Sb2As2Te3 (Pm)

Sb2As2Te3 was derived from Sb4Te3 (R-3m) by replacing 50% of the Sb by As in an ordered pattern.

Method
The geometry is from rev-vdW-DF2 (VASP, 370 eV cutoff) under symmetry constraints.

Computing times, on virtual CPUs of a shared Intel Xeon server
Method | k-points | One run
rev-vdW-DF2 (VASP) | 7×4×2 | not given
r2SCAN+D3(BJ) (GPAW) | 7×4×2 | 6.1 min on 8 CPUs
MS0 (VASP) | 7×4×2 | not given
One run is the wall time to compute the 14-atom cell from scratch, at fixed geometry with those k-points, plus any analysis of its bands, orbitals and charges, which differs between methods.

The density of states is a broadened average over interpolated bands, and can be 20% or more from the value at the Fermi level itself.

Structure
The crystal is monoclinic (Pm). Its primitive cell in fractional coordinates:
a, b, c = 4.191, 7.246, 13.633 Å; α, β, γ = 100.41°, 90°, 90°
Sb 0 0.8551 0.5515
Sb 0.5 0.3459 0.5416
Sb 0.5 0.2184 0.144
Sb 0.5 0.7805 0.8528
As 0 0.1426 0.4381
As 0.5 0.6547 0.4464
As 0 0.7125 0.1533
As 0 0.2847 0.8645
Te 0 0.0014 0.9985
Te 0.5 0.501 0.0008
Te 0.5 0.096 0.7387
Te 0 0.5566 0.7271
Te 0.5 0.911 0.2679
Te 0 0.4395 0.2749

Properties
Property | rev-vdW-DF2
Formation energy (eV/atom) | −0.029
Volume per atom (Å³) | 29.08
Density of states within 0.4 eV of E_F (states/eV per atom) | 0.19

It has no band gap in rev-vdW-DF2, and the states at the Fermi level are mainly As p, Te p and Sb p.

Stability
Its rev-vdW-DF2 energy of mixing from Sb4Te3 and As4Te3 in the R-3m structure is +5 meV/atom.